Relaxed structures: NbRu2Pt

In NbRu2Pt, every Pt atom was replaced by Cu or Ag. Each began in the structure of NbRu2Pt, and the atoms and the lattice relaxed within its symmetry.

NbRu2Pt (P4/mmm), relaxed in PBEsol (Quantum ESPRESSO):
{"group": "P4/mmm", "cell": {"a": 3.894, "c": 3.826}, "sites": [["Nb", "1a", 0, 0, 0], ["Pt", "1c", 0.5, 0.5, 0], ["Ru", "2e", 0, 0.5, 0.5]]}

NbRu2Pt (P4/mmm), relaxed in SCAN+rVV10 (VASP):
{"group": "P4/mmm", "cell": {"a": 3.882, "c": 3.832}, "sites": [["Nb", "1a", 0, 0, 0], ["Pt", "1c", 0.5, 0.5, 0], ["Ru", "2e", 0, 0.5, 0.5]]}

NbRu2Cu (P4/mmm), relaxed in PBEsol (Quantum ESPRESSO):
{"group": "P4/mmm", "cell": {"a": 3.897, "c": 3.62}, "sites": [["Cu", "1c", 0.5, 0.5, 0], ["Nb", "1a", 0, 0, 0], ["Ru", "2e", 0, 0.5, 0.5]]}

NbRu2Cu (P4/mmm), relaxed in SCAN+rVV10 (VASP):
{"group": "P4/mmm", "cell": {"a": 3.911, "c": 3.608}, "sites": [["Cu", "1c", 0.5, 0.5, 0], ["Nb", "1a", 0, 0, 0], ["Ru", "2e", 0, 0.5, 0.5]]}

NbRu2Ag (P4/mmm), relaxed in r2SCAN (VASP):
{"group": "P4/mmm", "cell": {"a": 4.051, "c": 3.695}, "sites": [["Ag", "1c", 0.5, 0.5, 0], ["Nb", "1a", 0, 0, 0], ["Ru", "2e", 0, 0.5, 0.5]]}

NbRu2Ag (P4/mmm), relaxed in PBEsol (Quantum ESPRESSO):
{"group": "P4/mmm", "cell": {"a": 4.006, "c": 3.699}, "sites": [["Ag", "1c", 0.5, 0.5, 0], ["Nb", "1a", 0, 0, 0], ["Ru", "2e", 0, 0.5, 0.5]]}

NbRu2Ag (P4/mmm), relaxed in SCAN+rVV10 (VASP):
{"group": "P4/mmm", "cell": {"a": 4.017, "c": 3.691}, "sites": [["Ag", "1c", 0.5, 0.5, 0], ["Nb", "1a", 0, 0, 0], ["Ru", "2e", 0, 0.5, 0.5]]}

NbRu2Cu (P4/mmm), held on the lattice of NbRu2Pt, relaxed in r2SCAN (VASP):
{"group": "P4/mmm", "cell": {"a": 3.92, "c": 3.853}, "sites": [["Cu", "1c", 0.5, 0.5, 0], ["Nb", "1a", 0, 0, 0], ["Ru", "2e", 0, 0.5, 0.5]]}

NbRu2Cu (P4/mmm), held on the lattice of NbRu2Pt, relaxed in PBEsol (Quantum ESPRESSO):
{"group": "P4/mmm", "cell": {"a": 3.894, "c": 3.826}, "sites": [["Cu", "1c", 0.5, 0.5, 0], ["Nb", "1a", 0, 0, 0], ["Ru", "2e", 0, 0.5, 0.5]]}

NbRu2Cu (P4/mmm), held on the lattice of NbRu2Pt, relaxed in SCAN+rVV10 (VASP):
{"group": "P4/mmm", "cell": {"a": 3.883, "c": 3.832}, "sites": [["Cu", "1c", 0.5, 0.5, 0], ["Nb", "1a", 0, 0, 0], ["Ru", "2e", 0, 0.5, 0.5]]}
